Relaxed structures: Np

In pure Np, one Np atom in 32 (site 2 of 2) was replaced by Y or Zr. All runs used one cell of 32 atoms, in which the atoms and the lattice relaxed.

Y substituting for Np (site 2 of 2) in Np (P4/nmm), 1 in 32, relaxed in r2SCAN:
{"group": "I4mm", "cell": {"a": 9.194, "c": 13.965}, "sites": [["Np", "2a", 0, 0, 0.1703], ["Np", "2a", 0, 0, 0.6722], ["Np", "2a", 0, 0, 0.9202], ["Np", "4b", 0, 0.5, 0.1727], ["Np", "4b", 0, 0.5, 0.4202], ["Np", "8c", 0.2495, 0.2495, 0.576], ["Np", "8c", 0.2495, 0.2495, 0.3253], ["Np", "8d", 0, 0.2466, 0.9975], ["Np", "8d", 0, 0.2499, 0.2493], ["Np", "8d", 0, 0.2499, 0.7497], ["Np", "8d", 0, 0.2723, 0.5117], ["Y", "2a", 0, 0, 0.4129]]}

Y substituting for Np (site 2 of 2) in Np (P4/nmm), 1 in 32, relaxed in PBEsol:
{"group": "I4mm", "cell": {"a": 9.168, "c": 13.664}, "sites": [["Np", "2a", 0, 0, 0.1682], ["Np", "2a", 0, 0, 0.6688], ["Np", "2a", 0, 0, 0.9173], ["Np", "4b", 0, 0.5, 0.1699], ["Np", "4b", 0, 0.5, 0.4169], ["Np", "8c", 0.2495, 0.2495, 0.579], ["Np", "8c", 0.2496, 0.2496, 0.3284], ["Np", "8d", 0, 0.2472, 0.9973], ["Np", "8d", 0, 0.2498, 0.7495], ["Np", "8d", 0, 0.2499, 0.2496], ["Np", "8d", 0, 0.2714, 0.511], ["Y", "2a", 0, 0, 0.4127]]}

Zr substituting for Np (site 2 of 2) in Np (P4/nmm), 1 in 32, relaxed in r2SCAN:
{"group": "I4mm", "cell": {"a": 9.162, "c": 13.938}, "sites": [["Np", "2a", 0, 0, 0.1706], ["Np", "2a", 0, 0, 0.6697], ["Np", "2a", 0, 0, 0.9207], ["Np", "4b", 0, 0.5, 0.1732], ["Np", "4b", 0, 0.5, 0.4223], ["Np", "8c", 0.2496, 0.2496, 0.3267], ["Np", "8c", 0.2496, 0.2496, 0.0773], ["Np", "8d", 0, 0.2476, 0.9993], ["Np", "8d", 0, 0.2493, 0.7498], ["Np", "8d", 0, 0.25, 0.25], ["Np", "8d", 0, 0.2621, 0.5077], ["Zr", "2a", 0, 0, 0.4049]]}

Zr substituting for Np (site 2 of 2) in Np (P4/nmm), 1 in 32, relaxed in PBEsol:
{"group": "I4mm", "cell": {"a": 9.14, "c": 13.636}, "sites": [["Np", "2a", 0, 0, 0.1682], ["Np", "2a", 0, 0, 0.6662], ["Np", "2a", 0, 0, 0.9176], ["Np", "4b", 0, 0.5, 0.1705], ["Np", "4b", 0, 0.5, 0.4192], ["Np", "8c", 0.2497, 0.2497, 0.3296], ["Np", "8c", 0.2499, 0.2499, 0.0801], ["Np", "8d", 0, 0.2479, 0.9991], ["Np", "8d", 0, 0.2492, 0.7496], ["Np", "8d", 0, 0.2499, 0.2501], ["Np", "8d", 0, 0.2617, 0.5073], ["Zr", "2a", 0, 0, 0.4048]]}
